Relaxed structures: SrCu3

In SrCu3, every Cu atom was replaced by Co, Ag or Au. Each began in the structure of SrCu3, and the atoms and the lattice relaxed within its symmetry.

SrCu3 (R-3m), relaxed in PBEsol:
{"group": "R-3m", "cell": {"a": 4.154, "c": 15.455}, "sites": [["Cu", "3b", 0, 0, 0.5], ["Cu", "6c", 0, 0, 0.1904], ["Sr", "3a", 0, 0, 0]]}

SrCu3 (R-3m), relaxed in HSE06:
{"group": "R-3m", "cell": {"a": 4.263, "c": 15.741}, "sites": [["Cu", "3b", 0, 0, 0.5], ["Cu", "6c", 0, 0, 0.1909], ["Sr", "3a", 0, 0, 0]]}

SrCu3 (R-3m), relaxed in HSE12s:
{"group": "R-3m", "cell": {"a": 4.283, "c": 15.869}, "sites": [["Cu", "3b", 0, 0, 0.5], ["Cu", "6c", 0, 0, 0.192], ["Sr", "3a", 0, 0, 0]]}

SrCo3 (R-3m), spin-polarized, relaxed in r2SCAN:
{"group": "R-3m", "cell": {"a": 4.056, "c": 16.126}, "sites": [["Co", "3b", 0, 0, 0.5], ["Co", "6c", 0, 0, 0.1827], ["Sr", "3a", 0, 0, 0]]}

SrCo3 (R-3m), spin-polarized, relaxed in PBEsol:
{"group": "R-3m", "cell": {"a": 3.972, "c": 15.73}, "sites": [["Co", "3b", 0, 0, 0.5], ["Co", "6c", 0, 0, 0.187], ["Sr", "3a", 0, 0, 0]]}

SrCo3 (R-3m), spin-polarized, relaxed in HSE06:
{"group": "R-3m", "cell": {"a": 4.189, "c": 16.324}, "sites": [["Co", "3b", 0, 0, 0.5], ["Co", "6c", 0, 0, 0.182], ["Sr", "3a", 0, 0, 0]]}

SrCo3 (R-3m), spin-polarized, relaxed in HSE12s (doubtful):
{"group": "R-3m", "cell": {"a": 4.374, "c": 16.614}, "sites": [["Co", "3b", 0, 0, 0.5], ["Co", "6c", 0, 0, 0.1828], ["Sr", "3a", 0, 0, 0]]}

SrAg3 (R-3m), relaxed in PBEsol:
{"group": "R-3m", "cell": {"a": 4.664, "c": 15.4}, "sites": [["Ag", "3b", 0, 0, 0.5], ["Ag", "6c", 0, 0, 0.2036], ["Sr", "3a", 0, 0, 0]]}

SrAg3 (R-3m), relaxed in HSE06:
{"group": "R-3m", "cell": {"a": 4.769, "c": 15.775}, "sites": [["Ag", "3b", 0, 0, 0.5], ["Ag", "6c", 0, 0, 0.2035], ["Sr", "3a", 0, 0, 0]]}

SrAg3 (R-3m), relaxed in HSE12s:
{"group": "R-3m", "cell": {"a": 4.782, "c": 15.84}, "sites": [["Ag", "3b", 0, 0, 0.5], ["Ag", "6c", 0, 0, 0.204], ["Sr", "3a", 0, 0, 0]]}

SrAu3 (R-3m), relaxed in PBEsol:
{"group": "R-3m", "cell": {"a": 4.661, "c": 14.956}, "sites": [["Au", "3b", 0, 0, 0.5], ["Au", "6c", 0, 0, 0.2072], ["Sr", "3a", 0, 0, 0]]}

SrAu3 (R-3m), relaxed in HSE06:
{"group": "R-3m", "cell": {"a": 4.734, "c": 15.193}, "sites": [["Au", "3b", 0, 0, 0.5], ["Au", "6c", 0, 0, 0.2059], ["Sr", "3a", 0, 0, 0]]}

SrAu3 (R-3m), relaxed in HSE12s:
{"group": "R-3m", "cell": {"a": 4.739, "c": 15.191}, "sites": [["Au", "3b", 0, 0, 0.5], ["Au", "6c", 0, 0, 0.2061], ["Sr", "3a", 0, 0, 0]]}

SrCo3 (R-3m), held on the lattice of SrCu3, spin-polarized, relaxed in r2SCAN:
{"group": "R-3m", "cell": {"a": 4.175, "c": 15.703}, "sites": [["Co", "3b", 0, 0, 0.5], ["Co", "6c", 0, 0, 0.1816], ["Sr", "3a", 0, 0, 0]]}

SrCo3 (R-3m), held on the lattice of SrCu3, spin-polarized, relaxed in PBEsol:
{"group": "R-3m", "cell": {"a": 4.154, "c": 15.455}, "sites": [["Co", "3b", 0, 0, 0.5], ["Co", "6c", 0, 0, 0.1838], ["Sr", "3a", 0, 0, 0]]}

SrCo3 (R-3m), held on the lattice of SrCu3, spin-polarized, relaxed in HSE06:
{"group": "R-3m", "cell": {"a": 4.263, "c": 15.743}, "sites": [["Co", "3b", 0, 0, 0.5], ["Co", "6c", 0, 0, 0.1826], ["Sr", "3a", 0, 0, 0]]}

SrCo3 (R-3m), held on the lattice of SrCu3, spin-polarized, relaxed in HSE12s:
{"group": "R-3m", "cell": {"a": 4.284, "c": 15.867}, "sites": [["Co", "3b", 0, 0, 0.5], ["Co", "6c", 0, 0, 0.1847], ["Sr", "3a", 0, 0, 0]]}
